Relaxed structures: InGaAl2P2SbAs

Biaxial strain was applied to InGaAl2P2SbAs in the (010) plane. Positive strain is tensile. Indices refer to the conventional cell of the ordered crystal (Cm). The atoms and the rest of the lattice relaxed, so that the only stress is the imposed one.

InGaAl2P2SbAs (Cm), -1% biaxial strain in the (010) plane, relaxed in r2SCAN (VASP):
{"group": "Cm", "cell": {"a": 15.067, "b": 4.094, "c": 7.015, "beta": 117.56}, "sites": [["Al", "2a", 0.2497, 0.5, 0.0653], ["Al", "2a", 0.4937, 0, 0.1508], ["As", "2a", 0.0479, 0, 0.3761], ["Ga", "2a", 0.0139, 0, 0.691], ["In", "2a", 0.2405, 0, 0.5906], ["P", "2a", 0.0694, 0.5, 0.9045], ["P", "2a", 0.3127, 0, 0.9926], ["Sb", "2a", 0.322, 0.5, 0.479]]}

InGaAl2P2SbAs (Cm), -1% biaxial strain in the (010) plane, relaxed in PBEsol (VASP):
{"group": "Cm", "cell": {"a": 15.032, "b": 4.089, "c": 6.996, "beta": 117.59}, "sites": [["Al", "2a", 0.2501, 0.5, 0.0649], ["Al", "2a", 0.4938, 0, 0.15], ["As", "2a", 0.0471, 0, 0.3764], ["Ga", "2a", 0.0143, 0, 0.6928], ["In", "2a", 0.2399, 0, 0.5896], ["P", "2a", 0.0696, 0.5, 0.9045], ["P", "2a", 0.3127, 0, 0.992], ["Sb", "2a", 0.3221, 0.5, 0.4795]]}

InGaAl2P2SbAs (Cm), -2% biaxial strain in the (010) plane, relaxed in r2SCAN (VASP):
{"group": "Cm", "cell": {"a": 14.915, "b": 4.124, "c": 6.944, "beta": 117.56}, "sites": [["Al", "2a", 0.0061, 0.5, 0.8503], ["Al", "2a", 0.2501, 0, 0.934], ["As", "2a", 0.4528, 0.5, 0.6277], ["Ga", "2a", 0.4853, 0.5, 0.3095], ["In", "2a", 0.2593, 0.5, 0.4083], ["P", "2a", 0.1875, 0.5, 0.0041], ["P", "2a", 0.4308, 0, 0.0981], ["Sb", "2a", 0.1783, 0, 0.5183]]}

InGaAl2P2SbAs (Cm), -2% biaxial strain in the (010) plane, relaxed in PBEsol (VASP):
{"group": "Cm", "cell": {"a": 14.88, "b": 4.122, "c": 6.926, "beta": 117.59}, "sites": [["Al", "2a", 0.2506, 0.5, 0.0657], ["Al", "2a", 0.494, 0, 0.1489], ["As", "2a", 0.0462, 0, 0.3724], ["Ga", "2a", 0.0152, 0, 0.6929], ["In", "2a", 0.24, 0, 0.5904], ["P", "2a", 0.0695, 0.5, 0.902], ["P", "2a", 0.3125, 0, 0.9951], ["Sb", "2a", 0.3218, 0.5, 0.4824]]}

InGaAl2P2SbAs (Cm), -3% biaxial strain in the (010) plane, relaxed in r2SCAN (VASP):
{"group": "Cm", "cell": {"a": 14.763, "b": 4.157, "c": 6.873, "beta": 117.56}, "sites": [["Al", "2a", 0.2503, 0.5, 0.0669], ["Al", "2a", 0.4941, 0, 0.1484], ["As", "2a", 0.0465, 0, 0.368], ["Ga", "2a", 0.0154, 0, 0.6898], ["In", "2a", 0.2409, 0, 0.5933], ["P", "2a", 0.0689, 0.5, 0.8988], ["P", "2a", 0.3123, 0, 0.9999], ["Sb", "2a", 0.3213, 0.5, 0.4848]]}

InGaAl2P2SbAs (Cm), -3% biaxial strain in the (010) plane, relaxed in PBEsol (VASP):
{"group": "Cm", "cell": {"a": 14.729, "b": 4.158, "c": 6.855, "beta": 117.59}, "sites": [["Al", "2a", 0.2511, 0.5, 0.0671], ["Al", "2a", 0.4943, 0, 0.147], ["As", "2a", 0.0453, 0, 0.3672], ["Ga", "2a", 0.016, 0, 0.692], ["In", "2a", 0.2401, 0, 0.5924], ["P", "2a", 0.0693, 0.5, 0.8981], ["P", "2a", 0.3123, 0, 0.9998], ["Sb", "2a", 0.3214, 0.5, 0.4862]]}

InGaAl2P2SbAs (Cm), -3% biaxial strain in the (010) plane, other dimensions held, relaxed in r2SCAN (VASP):
{"group": "Cm", "cell": {"a": 14.763, "b": 4.068, "c": 6.873, "beta": 117.56}, "sites": [["Al", "2a", 0.2503, 0.5, 0.0661], ["Al", "2a", 0.4938, 0, 0.1486], ["As", "2a", 0.0462, 0, 0.3714], ["Ga", "2a", 0.0153, 0, 0.6919], ["In", "2a", 0.2396, 0, 0.5911], ["P", "2a", 0.0696, 0.5, 0.9026], ["P", "2a", 0.3127, 0, 0.9961], ["Sb", "2a", 0.3222, 0.5, 0.4821]]}

InGaAl2P2SbAs (Cm), -3% biaxial strain in the (010) plane, other dimensions held, relaxed in PBEsol (VASP):
{"group": "Cm", "cell": {"a": 14.729, "b": 4.06, "c": 6.855, "beta": 117.59}, "sites": [["Al", "2a", 0.006, 0.5, 0.8523], ["Al", "2a", 0.2486, 0, 0.9341], ["As", "2a", 0.4554, 0.5, 0.6283], ["Ga", "2a", 0.4841, 0.5, 0.3046], ["In", "2a", 0.2617, 0.5, 0.4115], ["P", "2a", 0.1873, 0.5, 0.0059], ["P", "2a", 0.4296, 0, 0.0963], ["Sb", "2a", 0.1775, 0, 0.5172]]}
